Trigonal Ti3V3Ir2 from first principles

Ti3V3Ir2 was derived from Ti3Ir (Pm-3n) by replacing 50% of the Ti by Zr in an ordered pattern, then replacing Zr by V.

Our DFT code relaxed the cell in r2SCAN, with our DFT code's soft PAW datasets, plane waves to 500 eV, Gaussian smearing of 0.1 eV. That geometry also served for RPA@r2SCAN (VASP). A copy was also relaxed with the hybrid HSE06 (our DFT code) and PBEsol (VASP).

Computing times, on virtual CPUs of a shared AMD EPYC server
Method | k-points | One run
r2SCAN (our DFT code) | 8×8×8 | 91 s on 1 CPU
r2SCAN (VASP) | 8×8×8 | not given
PBEsol (VASP) | 8×8×8 | not given
OFR2 (VASP) | 8×8×8 | not given
r2SCAN+rVV10 (our DFT code) | 8×8×8 | 63 s on 1 CPU
HSE06 (our DFT code) | 7×7×7 | 4.1 min on 6 CPUs
HISS (our DFT code) | 7×7×7 | 4 min on 6 CPUs
RPA@r2SCAN (VASP) | n/a | not given
One run is the wall time to compute the 8-atom cell from scratch, at fixed geometry with those k-points, plus any analysis of its bands, orbitals and charges, which differs between methods. The RPA's time for a cell covers about twenty starts of its program, on the primitive cell and several k-meshes, which count as one run.

The RPA's numerical error is about 5 meV per atom in a crystal with a clear gap and 15 in one without, or at times three times that, so it doesn't resolve smaller differences. HSE06 tends to make a metal's bands too wide and its moments too large, so a GGA is often nearer to measurement. The density of states is a broadened average over interpolated bands, and can be 20% or more from the value at the Fermi level itself.

Formation energy (eV/atom): r2SCAN gives −0.581, HSE06 gives −0.615, PBEsol gives −0.550, RPA@r2SCAN gives −0.526
Volume per atom (Å³): r2SCAN gives 14.44, HSE06 gives 14.27, PBEsol gives 14.14
Density of states at E_F (states/eV per atom): r2SCAN gives 0.83, HSE06 gives 0.57, PBEsol gives 0.84

It has no band gap in r2SCAN, and the states at the Fermi level are mainly V d and Ti d. It has none in HSE06 or HISS either.

At 0 K, the machine-learned potential MACE-MPA-0 finds no imaginary vibration in a supercell of 64 atoms.

The crystal is trigonal (R32). Its primitive cell in POSCAR format:
Ti3V3Ir2
1.0
4.8697 0.0024 -0.0024
0.0024 4.8697 0.0024
-0.0024 0.0024 4.8697
Ti V Ir
3 3 2
Direct
0.25 0.999 0.499
0.499 0.75 0.001
0.001 0.501 0.25
0.75 0.9983 0.4983
0.4983 0.25 0.0017
0.0017 0.5017 0.75
0.9955 0.0045 0.9955
0.5045 0.4955 0.5045